Monoclinic Bi4OSe4Te from first principles

Bi4OSe4Te was built from Sb4OSe4Te (Cm; itself made from Sb2Se2Te by substitution) by replacing Sb by Bi.

We optimised the atoms and lattice with plane-wave PBE+D3(BJ) in VASP, keeping the symmetry. We then ran the hybrid HSE06 (VASP) and r2SCAN+rVV10 (VASP) on the result. For comparison we relaxed it with the machine-learned potential MACE-MPA-0+D3(BJ).

Computing times, on virtual CPUs of a shared server
Method | k-points | One run
PBE+D3(BJ) (VASP) | 7×4×7 | 2.5 min on 12 CPUs
r2SCAN+rVV10 (VASP) | 7×4×7 | 11 min on 4 CPUs
HSE06 (VASP) | 4×2×4 | 24 min on 16 CPUs
MACE-MPA-0+D3(BJ) | n/a | under 1 s on 1 CPU
One run is the wall time to compute the 10-atom cell from scratch, at fixed geometry with those k-points, plus any analysis of its bands, orbitals and charges, which differs between methods.

Spin-orbit coupling is left out of the properties listed below, though the crystal holds Bi and Te.

The crystal is monoclinic (Cm). Its primitive cell in POSCAR format:
Bi4OSe4Te
1.0
-4.076 0 0
0 -7.0218 0.0414
2.038 1.3513 9.8535
O Se Bi Te
1 4 4 1
Direct
0.1464 0.3879 0.2928
0.0167 0.0058 0.0335
0.3302 0.1109 0.6604
0.5076 0.5071 0.0152
0.831 0.6031 0.662
0.9147 0.3003 0.8294
0.612 0.2284 0.2241
0.4116 0.8038 0.8232
0.1125 0.6812 0.225
0.7045 0.9005 0.409

Property | Method and value
Band gap (eV) | PBE+D3(BJ) gives 0.24, HSE06 gives 0.56, r2SCAN+rVV10 gives 0.38
Formation energy (eV/atom) | PBE+D3(BJ) gives −0.442, MACE-MPA-0+D3(BJ) gives −0.509
Volume per atom (Å³) | PBE+D3(BJ) gives 28.22, MACE-MPA-0+D3(BJ) gives 28.83
Bulk modulus (GPa) | MACE-MPA-0+D3(BJ) gives 25
Harmonic-mean electron mass (m_e) | r2SCAN+rVV10 gives 0.293
Harmonic-mean hole mass (m_e) | r2SCAN+rVV10 gives 0.28

At 0 K, MACE-MPA-0+D3(BJ) finds no imaginary vibration in a supercell of 80 atoms.